Relaxed structures: CaMg2Cu2

Films of CaMg2Cu2 were cut with (010) or (110) faces. Each has the bulk's composition, and bare surfaces. Indices refer to the conventional cell of the ordered crystal (Cmc21). The in-plane lattice was held at the bulk's, and all atoms relaxed.

CaMg2Cu2 (Cmc21), relaxed in PBEsol:
{"group": "Cmc2_1", "cell": {"a": 4.174, "b": 17.985, "c": 5.377}, "sites": [["Ca", "4a", 0, 0.0906, 0.4981], ["Cu", "4a", 0, 0.1597, 0.9879], ["Cu", "4a", 0, 0.3095, 0.2404], ["Mg", "4a", 0, 0.2812, 0.7312], ["Mg", "4a", 0, 0.4388, 0.4917]]}

The (010) surface of CaMg2Cu2 (Cmc21), 9.0 Å film, relaxed in r2SCAN:
10
Lattice="5.4239 0 0 0 4.2038 0 0 0 19.7915" pbc="T T F"
Mg 0.005 2.102 6.598
Ca 2.725 0 7.038
Cu 0.065 0 8.235
Cu 1.436 2.102 8.79
Mg 4.18 2.102 9.371
Mg 1.468 0 10.42
Cu 4.148 0 11.002
Cu 2.777 2.102 11.557
Ca 0.013 2.102 12.753
Mg 2.717 0 13.194

The (010) surface of CaMg2Cu2 (Cmc21), 9.0 Å film, relaxed in PBEsol:
10
Lattice="5.3768 0 0 0 4.1738 0 0 0 19.7915" pbc="T T F"
Mg 0.006 2.087 6.575
Ca 2.701 0 7.049
Cu 0.063 0 8.238
Cu 1.428 2.087 8.777
Mg 4.14 2.087 9.367
Mg 1.451 0 10.425
Cu 4.116 0 11.015
Cu 2.752 2.087 11.553
Ca 0.012 2.087 12.743
Mg 2.694 0 13.216

The (110) surface of CaMg2Cu2 (Cmc21), 8.1 Å film, relaxed in r2SCAN:
20
Lattice="5.4239 0 0 0 9.2759 0 0 0 20.6337" pbc="T T F"
Mg 0.229 8.262 6.287
Cu 1.451 5.998 7.33
Mg 4.14 5.845 7.531
Ca 5.404 2.595 7.671
Cu 2.596 3.867 7.977
Ca 2.793 8.858 8.323
Cu 0.198 7.603 8.76
Cu 4.186 4.36 9.787
Mg 1.336 5.293 9.824
Mg 2.624 2.342 10.2
Mg 5.336 0.502 10.434
Mg 4.048 6.827 10.81
Cu 1.474 7.76 10.847
Cu 2.91 4.517 11.873
Ca 0.081 3.262 12.31
Cu 5.308 8.253 12.656
Ca 2.692 0.249 12.962
Mg 1.428 6.275 13.103
Cu 4.163 6.123 13.303
Mg 2.941 3.858 14.347

The (110) surface of CaMg2Cu2 (Cmc21), 8.1 Å film, relaxed in PBEsol:
20
Lattice="5.3768 0 0 0 9.2314 0 0 0 20.6337" pbc="T T F"
Mg 0.231 8.262 6.303
Cu 1.458 6.001 7.337
Mg 4.125 5.814 7.515
Ca 5.339 2.573 7.701
Cu 2.561 3.849 7.966
Ca 2.77 8.794 8.347
Cu 0.192 7.578 8.774
Cu 4.149 4.338 9.774
Mg 1.323 5.268 9.82
Mg 2.593 2.32 10.189
Mg 5.281 0.51 10.444
Mg 4.012 6.794 10.813
Cu 1.461 7.723 10.859
Cu 2.88 4.484 11.86
Ca 0.082 3.268 12.287
Cu 5.249 8.213 12.668
Ca 2.651 0.257 12.933
Mg 1.437 6.248 13.119
Cu 4.147 6.061 13.297
Mg 2.919 3.8 14.331
